ZnCu3O4 (Pm-3n)

ZnCu3O4 was derived from CaCu3O4 (Pm-3n) by replacing Ca by Zn.

Structure relaxed by r2SCAN in the program VASP. Relaxed separately: PBEsol (VASP) and the machine-learned potential SevenNet-l3i5.

Computing times, on virtual CPUs of a shared Intel Xeon server
Method | k-points | One run
r2SCAN (VASP) | 6×6×6 | not given
PBEsol (VASP) | 6×6×6 | not given
SevenNet-l3i5 | n/a | 1.2 s on 1 CPU
PBEsol+DMFT (w2dynamics) | 8×8×8 | 10 min on 8 CPUs
One run is the wall time to compute the 16-atom cell from scratch, at fixed geometry with those k-points, plus any analysis of its bands, orbitals and charges, which differs between methods. DMFT's k-points and times are for primitive cells, which can have fewer atoms, and one run covers its bands and all the iterations of its loop.

A machine-learned potential finds that this structure, once disturbed, distorts and gains at least 72 meV per atom. Optical values are for the mean permittivity over polarisations, from direct transitions, broadened by 0.1 eV or more, and lack excitons, local fields and phonons. They have a k-mesh of their own (12×12×12), which can leave them a few per cent off. Free electrons have Gaussian fillings of 0.2 eV here, and an assumed damping of 0.1 eV. In tests on known metals, the reflectance of orange or red light was typically 5 points off, but up to 30 in coloured ones such as copper and gold. In tests on known crystals, the index and extinction at 193 nm were typically 0.1 off, and at times 0.6.

The crystal is cubic (Pm-3n). Its primitive cell in extended XYZ format, in Å:
16
Lattice="5.4344 0 0 0 5.4344 0 0 0 5.4344" pbc="T T T"
O 1.359 1.359 1.359
O 4.076 4.076 4.076
O 1.359 4.076 4.076
O 4.076 1.359 1.359
O 4.076 4.076 1.359
O 1.359 1.359 4.076
O 4.076 1.359 4.076
O 1.359 4.076 1.359
Zn 0 0 0
Zn 2.717 2.717 2.717
Cu 1.359 0 2.717
Cu 4.076 0 2.717
Cu 2.717 4.076 0
Cu 2.717 1.359 0
Cu 0 2.717 4.076
Cu 0 2.717 1.359

Property | Method and value
Formation energy (eV/atom) | r2SCAN gives −0.832, PBEsol gives −0.729, SevenNet-l3i5 gives −0.659
Volume per atom (Å³) | r2SCAN gives 10.03, PBEsol gives 9.95, SevenNet-l3i5 gives 10.34
Reflectance at 589 nm (%) | r2SCAN gives 22.3, PBEsol gives 26.3
Refractive index at 589 nm | r2SCAN gives 1.99, PBEsol gives 2.00
Extinction coefficient at 193 nm | r2SCAN gives 1.33, PBEsol gives 1.19
Bulk modulus (GPa) | SevenNet-l3i5 gives 175

It has no band gap in r2SCAN, and the states at the Fermi level are mainly Cu d and O p. The hybrid HSE06 in the program VASP has no result, as it failed a test of convergence. Dynamical mean-field theory (PBEsol+DMFT in w2dynamics; U = 9.4 eV and J = 0.98 eV on Cu d; a static U of 8 eV on O p) describes the paramagnet at 600 K. Such results depend on U and J, and a gap is typically 0.6 eV off. The paramagnet is an insulator, whose states are 54% Cu d just below the gap and 73% just above. It has a gap of about 1.5 eV and unscreened d moments of up to 0.8 μB.

At 0 K, SevenNet-l3i5 finds it unstable, with imaginary vibration at the zone centre (down to 277i cm⁻¹).